Computed properties of Ga4S3Se3 (P2/m)

Ga4S3Se3 was modelled from In4S3Se3 (P-1; itself made from In2Se3 by substitution) by replacing In by Ga.

Structure relaxed by PBE+D3(BJ) in the program GPAW. Also run on that structure: r2SCAN+rVV10 (VASP).

Computing times, on virtual CPUs of a shared server
Method | k-points | One run
PBE+D3(BJ) (GPAW) | 9×5×4 | 2.2 min on 6 CPUs
r2SCAN+rVV10 (VASP) | 9×5×4 | not given
One run is the wall time to compute the 10-atom cell from scratch, at fixed geometry with those k-points, plus any analysis of its bands, orbitals and charges, which differs between methods.

A machine-learned potential finds that this structure, once disturbed, distorts and gains at least 57 meV per atom. The density of states is a broadened average over interpolated bands, and can be 20% or more from the value at the Fermi level itself. The orbitals' densities at the program's own Fermi level add up to more than the PBE+D3(BJ) density of states. Two such values in three are over 10% too low, and some by half. The formation energy's elemental references include the S8 molecule.

The crystal is monoclinic (P2/m). Its primitive cell in JSON:
{"lattice_angstrom": [[3.615, 0.0009, 0.0046], [-0.0016, 6.2912, 0.0209], [-0.0114, 0.0156, 8.9889]], "species": ["S", "S", "S", "Se", "Se", "Se", "Ga", "Ga", "Ga", "Ga"], "fractional": [[0.0, 0.6651, 0.6797], [0.5, 0.5, 0.0], [0.0, 0.3349, 0.3203], [0.0, 0.0, 0.0], [0.5, 0.8276, 0.3358], [0.5, 0.1724, 0.6642], [0.0, 0.6592, 0.1877], [0.5, 0.8299, 0.8032], [0.5, 0.1701, 0.1968], [0.0, 0.3408, 0.8123]]}

Method | Formation energy (eV/atom) | Volume per atom (Å³) | Density of states at E_F (states/eV per atom)
PBE+D3(BJ) | −0.559 | 20.44 | 0.18
r2SCAN+rVV10 | n/a | n/a | 0.11

It has no band gap in PBE+D3(BJ), and the states at the Fermi level are mainly Se p and S p. Local-orbital vdW-DF in the program SIESTA disagrees on the volume per atom, giving 23.48 Å³.